Relaxed structures: Mg2Pt

In Mg2Pt, one Mg atom in 16 was replaced by Al, Mn or Tl. All runs used one cell of 24 atoms, in which the atoms and the lattice relaxed.

Mg2Pt (I4/mcm), relaxed in HSE06:
{"group": "I4/mcm", "cell": {"a": 6.336, "c": 5.654}, "sites": [["Mg", "8h", 0.1853, 0.3147, 0], ["Pt", "4a", 0, 0, 0.25]]}

Al substituting for Mg in Mg2Pt (I4/mcm), 1 in 16, relaxed in r2SCAN:
{"group": "Imm2", "cell": {"a": 8.863, "b": 11.234, "c": 8.969}, "sites": [["Al", "2a", 0, 0, 0.7966], ["Mg", "2a", 0, 0, 0.1734], ["Mg", "2b", 0, 0.5, 0.1856], ["Mg", "2b", 0, 0.5, 0.8204], ["Mg", "4c", 0.1821, 0, 0.4982], ["Mg", "4c", 0.1837, 0.5, 0.5014], ["Mg", "4d", 0, 0.2515, 0.3171], ["Mg", "4d", 0, 0.2532, 0.6817], ["Mg", "8e", 0.1825, 0.2515, 0.0028], ["Pt", "8e", 0.2406, 0.1238, 0.753], ["Pt", "8e", 0.2493, 0.1253, 0.251]]}

Al substituting for Mg in Mg2Pt (I4/mcm), 1 in 16, relaxed in PBEsol:
{"group": "Imm2", "cell": {"a": 8.864, "b": 11.159, "c": 8.974}, "sites": [["Al", "2a", 0, 0, 0.7993], ["Mg", "2a", 0, 0, 0.1708], ["Mg", "2b", 0, 0.5, 0.1849], ["Mg", "2b", 0, 0.5, 0.822], ["Mg", "4c", 0.1806, 0, 0.4984], ["Mg", "4c", 0.1827, 0.5, 0.5015], ["Mg", "4d", 0, 0.2514, 0.3184], ["Mg", "4d", 0, 0.2535, 0.6801], ["Mg", "8e", 0.181, 0.2514, 0.0026], ["Pt", "8e", 0.2408, 0.124, 0.7529], ["Pt", "8e", 0.2493, 0.1252, 0.2511]]}

Al substituting for Mg in Mg2Pt (I4/mcm), 1 in 16, relaxed in HSE06:
{"group": "Imm2", "cell": {"a": 8.882, "b": 11.254, "c": 8.997}, "sites": [["Al", "2a", 0, 0, 0.7949], ["Mg", "2a", 0, 0, 0.1756], ["Mg", "2b", 0, 0.5, 0.1877], ["Mg", "2b", 0, 0.5, 0.8184], ["Mg", "4c", 0.1838, 0, 0.4979], ["Mg", "4c", 0.186, 0.5, 0.5016], ["Mg", "4d", 0, 0.2516, 0.3155], ["Mg", "4d", 0, 0.2532, 0.6838], ["Mg", "8e", 0.184, 0.2513, 0.0026], ["Pt", "8e", 0.2404, 0.1236, 0.7528], ["Pt", "8e", 0.2494, 0.1254, 0.251]]}

Mn substituting for Mg in Mg2Pt (I4/mcm), 1 in 16, spin-polarized, relaxed in r2SCAN:
{"group": "Imm2", "cell": {"a": 8.908, "b": 11.256, "c": 8.924}, "sites": [["Mg", "2a", 0, 0, 0.1739], ["Mg", "2b", 0, 0.5, 0.1833], ["Mg", "2b", 0, 0.5, 0.818], ["Mg", "4c", 0.18, 0, 0.5003], ["Mg", "4c", 0.1844, 0.5, 0.5001], ["Mg", "4d", 0, 0.2486, 0.6836], ["Mg", "4d", 0, 0.2499, 0.3178], ["Mg", "8e", 0.1821, 0.2501, 0.0007], ["Mn", "2a", 0, 0, 0.8127], ["Pt", "8e", 0.2482, 0.1247, 0.7509], ["Pt", "8e", 0.2499, 0.3751, 0.7506]]}

Mn substituting for Mg in Mg2Pt (I4/mcm), 1 in 16, spin-polarized, relaxed in PBEsol:
{"group": "Imm2", "cell": {"a": 8.893, "b": 11.173, "c": 8.918}, "sites": [["Mg", "2a", 0, 0, 0.1677], ["Mg", "2b", 0, 0.5, 0.1824], ["Mg", "2b", 0, 0.5, 0.8199], ["Mg", "4c", 0.1775, 0, 0.5006], ["Mg", "4c", 0.1838, 0.5, 0.5004], ["Mg", "4d", 0, 0.2483, 0.6831], ["Mg", "4d", 0, 0.2499, 0.3194], ["Mg", "8e", 0.1806, 0.2502, 0.0012], ["Mn", "2a", 0, 0, 0.8087], ["Pt", "8e", 0.2472, 0.1244, 0.7515], ["Pt", "8e", 0.2498, 0.1249, 0.2509]]}

Mn substituting for Mg in Mg2Pt (I4/mcm), 1 in 16, spin-polarized, relaxed in HSE06:
{"group": "Imm2", "cell": {"a": 8.946, "b": 11.293, "c": 8.952}, "sites": [["Mg", "2a", 0, 0, 0.18], ["Mg", "2b", 0, 0.5, 0.185], ["Mg", "2b", 0, 0.5, 0.8153], ["Mg", "4c", 0.1832, 0, 0.5002], ["Mg", "4c", 0.1862, 0.5, 0.4999], ["Mg", "4d", 0, 0.2488, 0.6857], ["Mg", "4d", 0, 0.2499, 0.3154], ["Mg", "8e", 0.1845, 0.2499, 0.0002], ["Mn", "2a", 0, 0, 0.814], ["Pt", "8e", 0.2493, 0.1249, 0.7503], ["Pt", "8e", 0.25, 0.3751, 0.7502]]}

Tl substituting for Mg in Mg2Pt (I4/mcm), 1 in 16, relaxed in r2SCAN:
{"group": "Imm2", "cell": {"a": 9.027, "b": 11.253, "c": 8.944}, "sites": [["Mg", "2a", 0, 0, 0.1852], ["Mg", "2b", 0, 0.5, 0.1799], ["Mg", "2b", 0, 0.5, 0.8144], ["Mg", "4c", 0.1784, 0.5, 0.4996], ["Mg", "4c", 0.1825, 0, 0.4987], ["Mg", "4d", 0, 0.2478, 0.6825], ["Mg", "4d", 0, 0.2497, 0.3148], ["Mg", "8e", 0.1846, 0.25, 0.9988], ["Pt", "8e", 0.2451, 0.3741, 0.2465], ["Pt", "8e", 0.2487, 0.375, 0.749], ["Tl", "2a", 0, 0, 0.852]]}

Tl substituting for Mg in Mg2Pt (I4/mcm), 1 in 16, relaxed in PBEsol:
{"group": "Imm2", "cell": {"a": 9.025, "b": 11.175, "c": 8.949}, "sites": [["Mg", "2a", 0, 0, 0.1834], ["Mg", "2b", 0, 0.5, 0.1788], ["Mg", "2b", 0, 0.5, 0.8158], ["Mg", "4c", 0.1777, 0.5, 0.4996], ["Mg", "4c", 0.1811, 0, 0.4989], ["Mg", "4d", 0, 0.2475, 0.6817], ["Mg", "4d", 0, 0.2496, 0.316], ["Mg", "8e", 0.183, 0.2497, 0.9988], ["Pt", "8e", 0.2454, 0.3741, 0.2467], ["Pt", "8e", 0.2487, 0.375, 0.7492], ["Tl", "2a", 0, 0, 0.8509]]}

Tl substituting for Mg in Mg2Pt (I4/mcm), 1 in 16, relaxed in HSE06:
{"group": "Imm2", "cell": {"a": 9.05, "b": 11.278, "c": 8.964}, "sites": [["Mg", "2a", 0, 0, 0.1857], ["Mg", "2b", 0, 0.5, 0.1818], ["Mg", "2b", 0, 0.5, 0.8131], ["Mg", "4c", 0.1806, 0.5, 0.4998], ["Mg", "4c", 0.1842, 0, 0.4989], ["Mg", "4d", 0, 0.2481, 0.6846], ["Mg", "4d", 0, 0.2497, 0.3126], ["Mg", "8e", 0.1861, 0.2497, 0.999], ["Pt", "8e", 0.2453, 0.3739, 0.2467], ["Pt", "8e", 0.2487, 0.375, 0.7494], ["Tl", "2a", 0, 0, 0.8471]]}
